Crystal record: VCr2Pt8 (Immm)

The starting structure is a calculated one from the Alexandria database (agm005967785).

Structure relaxed by r2SCAN in our DFT code. Also run on that structure: the hybrid HSE06 (our DFT code). Relaxed separately: PBEsol (our DFT code).

Computing times, on virtual CPUs of a shared AMD EPYC server
Method | k-points | One run
r2SCAN (our DFT code) | 8×8×8 | 3.2 min on 2 CPUs
r2SCAN (VASP) | 8×8×8 | not given
PBEsol (our DFT code) | 8×8×8 | 89 s on 2 CPUs
r2SCAN+rVV10 (our DFT code) | 8×8×8 | 80 s on 2 CPUs
HSE06 (our DFT code) | 8×8×8 | 2.8 min on 16 CPUs
PBEsol+DMFT (w2dynamics) | 10×10×10 | not given
One run is the wall time to compute the 11-atom cell from scratch, at fixed geometry with those k-points, plus any analysis of its bands, orbitals and charges, which differs between methods. DMFT's k-points and times are for primitive cells, which can have fewer atoms, and one run covers its bands and all the iterations of its loop.

r2SCAN tends to overstate a metal's moments. HSE06 tends to make a metal's bands too wide and its moments too large, so a GGA is often nearer to measurement. The density of states is a broadened average over interpolated bands, and can be 20% or more from the value at the Fermi level itself. Bulk VCr2Pt8 was computed with parallel spins. At its relaxed geometry under PBEsol, the lower of two antiparallel starts ends within 15 meV per magnetic atom, so the true order is left open. That test may not hold for r2SCAN, which finds much larger moments.

The crystal is orthorhombic (Immm). Its primitive cell in fractional coordinates:
a, b, c = 3.855, 7.18, 7.18 Å; α, β, γ = 72.87°, 74.43°, 105.57°
V 0 0 0
Cr 0 0.3376 0.3376
Cr 0 0.6624 0.6624
Pt 0.2367 0.7367 0.2633
Pt 0.7633 0.2633 0.7367
Pt 0.5 0.1609 0.1609
Pt 0.5 0.8391 0.8391
Pt 0.2565 0.42 0.9069
Pt 0.7435 0.58 0.0931
Pt 0.7435 0.9069 0.42
Pt 0.2565 0.0931 0.58

At 0 K, PBEsol finds no imaginary vibration at the zone centre.

Formation energy (eV/atom): r2SCAN gives −0.329, PBEsol gives −0.227
Spin moment per atom (μB): r2SCAN gives 0.50, HSE06 gives 0.64, PBEsol gives 0.43
Volume per atom (Å³): r2SCAN gives 15.40, PBEsol gives 14.91
Bulk modulus (GPa): PBEsol gives 220
Density of states within 0.4 eV of E_F (states/eV per atom): r2SCAN gives 0.69, HSE06 gives 0.46, PBEsol gives 0.84
Shear modulus (GPa): PBEsol gives 97

It has no band gap in r2SCAN, and the states at the Fermi level are mainly Pt d and Cr d. It has none in HSE06 either. Dynamical mean-field theory (PBEsol+DMFT in w2dynamics; U = 4.5 eV and J = 0.7 eV on Cr d; U = 4.9 eV and J = 0.64 eV on V d) describes the paramagnet at 600 K. Such results depend on U and J. The paramagnet is a bad metal, in which d electrons of Cr scatter too strongly to form quasiparticles, so it has no mass enhancement. It has unscreened d moments of up to 3.3 μB.